Relaxed structures: HfTiO4

Films of HfTiO4 with (001) faces were cut to different thicknesses. Each has the bulk's composition, and bare surfaces. Indices refer to the conventional cell of the ordered crystal (P2/c). On the tetragonal axes of the simpler crystal in which Ti and Hf aren't told apart, (001) is of the type {001}. The in-plane lattice was held at the bulk's, and all atoms relaxed.

The (001) surface of HfTiO4 (P2/c), 10.3 Å film, relaxed in PBE:
24
Lattice="5.5065 0 0 0 5.5187 0 0 0 21.6916" pbc="T T F"
O 4.782 0.695 6.503
O 2.233 3.303 6.51
Hf 0.652 4.837 7.012
Ti 3.45 2.072 7.097
O 2.126 0.659 7.467
O 4.88 3.33 7.536
O 3.44 2.14 9.081
O 0.591 4.838 9.061
Ti 4.813 3.417 9.539
Hf 2.041 0.713 9.563
O 3.464 4.787 10.02
O 0.634 2.14 10.057
O 4.824 3.379 11.634
O 1.994 0.732 11.672
Hf 3.417 4.805 12.128
Ti 0.646 2.102 12.152
O 4.868 0.68 12.63
O 2.018 3.378 12.61
O 0.579 2.189 14.156
O 3.332 4.859 14.224
Ti 2.008 3.447 14.595
Hf 4.807 0.682 14.68
O 3.225 2.216 15.182
O 0.677 4.823 15.188
